Relaxed structures: Al2S3

In Al2S3 at 2 GPa, every Al atom was replaced by Ga or Sb. Each began in the structure of Al2S3, and the atoms and the lattice relaxed at 2 GPa within its symmetry.

Ga2S3 (P61), at 2 GPa, relaxed in LDA (VASP):
{"group": "P6_1", "cell": {"a": 6.269, "c": 17.158}, "sites": [["Ga", "6a", 0.0117, 0.7001, 0.4709], ["Ga", "6a", 0.0151, 0.341, 0.3359], ["S", "6a", 0.0299, 0.3592, 0.121], ["S", "6a", 0.0382, 0.3473, 0.469], ["S", "6a", 0.0708, 0.7216, 0.3245]]}

Sb2S3 (P61), at 2 GPa, relaxed in LDA (VASP):
{"group": "P6_1", "cell": {"a": 7.174, "c": 16.726}, "sites": [["S", "6a", 0.0082, 0.293, 0.8248], ["S", "6a", 0.1036, 0.3332, 0.1453], ["S", "6a", 0.1516, 0.3906, 0.4652], ["Sb", "6a", 0.0452, 0.3537, 0.974], ["Sb", "6a", 0.1461, 0.4029, 0.3119]]}
